KMgSbBr2Cl4 (C2)

This crystal was derived from KMgSbCl6 (P312) by replacing 33.3% of the Cl by Br in an ordered pattern.

Our DFT code relaxed the cell in HSE06, with our DFT code's soft PAW datasets, plane waves to 420 eV, Gaussian smearing of 0.02 eV, and energies, forces and stresses corrected to twice the k-points along each axis by r2SCAN's change. A copy was also relaxed with r2SCAN (our DFT code) and the machine-learned potential PET-OMat-S.

Computing times, on virtual CPUs of a shared AMD EPYC server
Method | k-points | One run
HSE06 (our DFT code) | 3×3×3 | 2.3 min on 1 CPU
r2SCAN (our DFT code) | 4×4×4 | 93 s on 1 CPU
OFR2 (VASP) | 4×4×4 | not given
PET-OMat-S | n/a | under 1 s on 1 CPU
One run is the wall time to compute the 9-atom cell from scratch, at fixed geometry with those k-points, plus any analysis of its bands, orbitals and charges, which differs between methods. Semilocal runs correct the energies, forces and stresses of HSE06 (our DFT code) for a coarse k-mesh, and a single run's time leaves them out.

Spin-orbit coupling is left out of the properties listed below, though the crystal holds Sb. The formation energy's elemental references include the Br2 molecule.

The crystal is monoclinic (C2). Its primitive cell in POSCAR format:
KMgSbBr2Cl4
1.0
6.8163 -0.0682 0.1077
-3.4672 6.0054 -0.2154
0.1095 -0.1896 7.0782
Mg Cl Br K Sb
1 4 2 1 1
Direct
0.3379 0.6689 0.5
0.0259 0.37 0.2955
0.6291 0.6288 0.3035
0.6291 0.0003 0.6965
0.0259 0.6558 0.7045
0.3655 0.9772 0.2648
0.3655 0.3883 0.7352
0.9497 0.9748 0
0.6716 0.3358 0.5

Property | Method and value
Band gap (eV) | HSE06 gives 4.06, r2SCAN gives 3.53
Formation energy (eV/atom) | HSE06 gives −1.471, r2SCAN gives −1.598, PET-OMat-S gives −1.542
Volume per atom (Å³) | HSE06 gives 31.98, r2SCAN gives 31.21, PET-OMat-S gives 32.58
Bulk modulus (GPa) | HSE06 gives 15, r2SCAN gives 17, PET-OMat-S gives 14
Shear modulus (GPa) | HSE06 gives 6, r2SCAN gives 6, PET-OMat-S gives 5

In HSE06 the gap is indirect.

At 0 K, PBEsol in our DFT code finds no imaginary vibration at the zone centre.